Relaxed structures: Ta2CoNi3

In Ta2CoNi3, every Co atom was replaced by Rh or Ir. Each began in the structure of Ta2CoNi3, and the atoms and the lattice relaxed within its symmetry.

Ta2CoNi3 (R-3m), relaxed in LDA (VASP):
{"group": "R-3m", "cell": {"a": 4.668, "c": 11.553}, "sites": [["Co", "3b", 0, 0, 0.5], ["Ni", "9e", 0, 0.5, 0], ["Ta", "6c", 0, 0, 0.1251]]}

Ta2CoNi3 (R-3m), relaxed in r2SCAN-L (VASP):
{"group": "R-3m", "cell": {"a": 4.743, "c": 11.744}, "sites": [["Co", "3b", 0, 0, 0.5], ["Ni", "9e", 0, 0.5, 0], ["Ta", "6c", 0, 0, 0.1251]]}

Ta2CoNi3 (R-3m), relaxed in r2SCAN+rVV10 (our DFT code):
{"group": "R-3m", "cell": {"a": 4.705, "c": 11.662}, "sites": [["Co", "3b", 0, 0, 0.5], ["Ni", "9e", 0, 0.5, 0], ["Ta", "6c", 0, 0, 0.1252]]}

Ta2CoNi3 (R-3m), relaxed in vdW-DF-C09 (SIESTA):
{"group": "R-3m", "cell": {"a": 4.707, "c": 11.648}, "sites": [["Co", "3b", 0, 0, 0.5], ["Ni", "9e", 0, 0.5, 0], ["Ta", "6c", 0, 0, 0.1251]]}

Ta2Ni3Rh (R-3m), relaxed in PBEsol (our DFT code):
{"group": "R-3m", "cell": {"a": 4.731, "c": 12.217}, "sites": [["Ni", "9e", 0, 0.5, 0], ["Rh", "3b", 0, 0, 0.5], ["Ta", "6c", 0, 0, 0.1192]]}

Ta2Ni3Rh (R-3m), relaxed in LDA (VASP):
{"group": "R-3m", "cell": {"a": 4.692, "c": 12.15}, "sites": [["Ni", "9e", 0, 0.5, 0], ["Rh", "3b", 0, 0, 0.5], ["Ta", "6c", 0, 0, 0.1187]]}

Ta2Ni3Rh (R-3m), relaxed in r2SCAN-L (VASP):
{"group": "R-3m", "cell": {"a": 4.769, "c": 12.345}, "sites": [["Ni", "9e", 0, 0.5, 0], ["Rh", "3b", 0, 0, 0.5], ["Ta", "6c", 0, 0, 0.1188]]}

Ta2Ni3Rh (R-3m), relaxed in r2SCAN+rVV10 (our DFT code):
{"group": "R-3m", "cell": {"a": 4.733, "c": 12.241}, "sites": [["Ni", "9e", 0, 0.5, 0], ["Rh", "3b", 0, 0, 0.5], ["Ta", "6c", 0, 0, 0.1192]]}

Ta2Ni3Rh (R-3m), relaxed in HSE06 (our DFT code):
{"group": "R-3m", "cell": {"a": 4.713, "c": 12.428}, "sites": [["Ni", "9e", 0, 0.5, 0], ["Rh", "3b", 0, 0, 0.5], ["Ta", "6c", 0, 0, 0.1169]]}

Ta2Ni3Rh (R-3m), relaxed in vdW-DF-C09 (SIESTA):
{"group": "R-3m", "cell": {"a": 4.739, "c": 12.21}, "sites": [["Ni", "9e", 0, 0.5, 0], ["Rh", "3b", 0, 0, 0.5], ["Ta", "6c", 0, 0, 0.1196]]}

Ta2Ni3Ir (R-3m), relaxed in PBEsol (our DFT code):
{"group": "R-3m", "cell": {"a": 4.726, "c": 12.351}, "sites": [["Ir", "3b", 0, 0, 0.5], ["Ni", "9e", 0, 0.5, 0], ["Ta", "6c", 0, 0, 0.1186]]}

Ta2Ni3Ir (R-3m), relaxed in LDA (VASP):
{"group": "R-3m", "cell": {"a": 4.689, "c": 12.315}, "sites": [["Ir", "3b", 0, 0, 0.5], ["Ni", "9e", 0, 0.5, 0], ["Ta", "6c", 0, 0, 0.1177]]}

Ta2Ni3Ir (R-3m), relaxed in r2SCAN-L (VASP):
{"group": "R-3m", "cell": {"a": 4.759, "c": 12.497}, "sites": [["Ir", "3b", 0, 0, 0.5], ["Ni", "9e", 0, 0.5, 0], ["Ta", "6c", 0, 0, 0.1178]]}

Ta2Ni3Ir (R-3m), relaxed in r2SCAN+rVV10 (our DFT code):
{"group": "R-3m", "cell": {"a": 4.726, "c": 12.382}, "sites": [["Ir", "3b", 0, 0, 0.5], ["Ni", "9e", 0, 0.5, 0], ["Ta", "6c", 0, 0, 0.1185]]}

Ta2Ni3Ir (R-3m), relaxed in HSE06 (our DFT code):
{"group": "R-3m", "cell": {"a": 4.703, "c": 12.586}, "sites": [["Ir", "3b", 0, 0, 0.5], ["Ni", "9e", 0, 0.5, 0], ["Ta", "6c", 0, 0, 0.1164]]}

Ta2Ni3Ir (R-3m), relaxed in vdW-DF-C09 (SIESTA):
{"group": "R-3m", "cell": {"a": 4.731, "c": 12.36}, "sites": [["Ir", "3b", 0, 0, 0.5], ["Ni", "9e", 0, 0.5, 0], ["Ta", "6c", 0, 0, 0.1187]]}

Ta2Ni3Ir (R-3m), held on the lattice of Ta2CoNi3, relaxed in r2SCAN (our DFT code):
{"group": "R-3m", "cell": {"a": 4.719, "c": 11.696}, "sites": [["Ir", "3b", 0, 0, 0.5], ["Ni", "9e", 0, 0.5, 0], ["Ta", "6c", 0, 0, 0.1234]]}

Ta2Ni3Ir (R-3m), held on the lattice of Ta2CoNi3, relaxed in PBEsol (our DFT code):
{"group": "R-3m", "cell": {"a": 4.705, "c": 11.644}, "sites": [["Ir", "3b", 0, 0, 0.5], ["Ni", "9e", 0, 0.5, 0], ["Ta", "6c", 0, 0, 0.1233]]}

Ta2Ni3Ir (R-3m), held on the lattice of Ta2CoNi3, relaxed in LDA (VASP):
{"group": "R-3m", "cell": {"a": 4.668, "c": 11.553}, "sites": [["Ir", "3b", 0, 0, 0.5], ["Ni", "9e", 0, 0.5, 0], ["Ta", "6c", 0, 0, 0.123]]}

Ta2Ni3Ir (R-3m), held on the lattice of Ta2CoNi3, relaxed in r2SCAN-L (VASP):
{"group": "R-3m", "cell": {"a": 4.743, "c": 11.745}, "sites": [["Ir", "3b", 0, 0, 0.5], ["Ni", "9e", 0, 0.5, 0], ["Ta", "6c", 0, 0, 0.1231]]}

Ta2Ni3Ir (R-3m), held on the lattice of Ta2CoNi3, relaxed in r2SCAN+rVV10 (our DFT code):
{"group": "R-3m", "cell": {"a": 4.706, "c": 11.659}, "sites": [["Ir", "3b", 0, 0, 0.5], ["Ni", "9e", 0, 0.5, 0], ["Ta", "6c", 0, 0, 0.1235]]}

Ta2Ni3Ir (R-3m), held on the lattice of Ta2CoNi3, relaxed in HSE06 (our DFT code):
{"group": "R-3m", "cell": {"a": 4.711, "c": 11.718}, "sites": [["Ir", "3b", 0, 0, 0.5], ["Ni", "9e", 0, 0.5, 0], ["Ta", "6c", 0, 0, 0.1244]]}

Ta2Ni3Ir (R-3m), held on the lattice of Ta2CoNi3, relaxed in vdW-DF-C09 (SIESTA):
{"group": "R-3m", "cell": {"a": 4.708, "c": 11.646}, "sites": [["Ir", "3b", 0, 0, 0.5], ["Ni", "9e", 0, 0.5, 0], ["Ta", "6c", 0, 0, 0.1232]]}
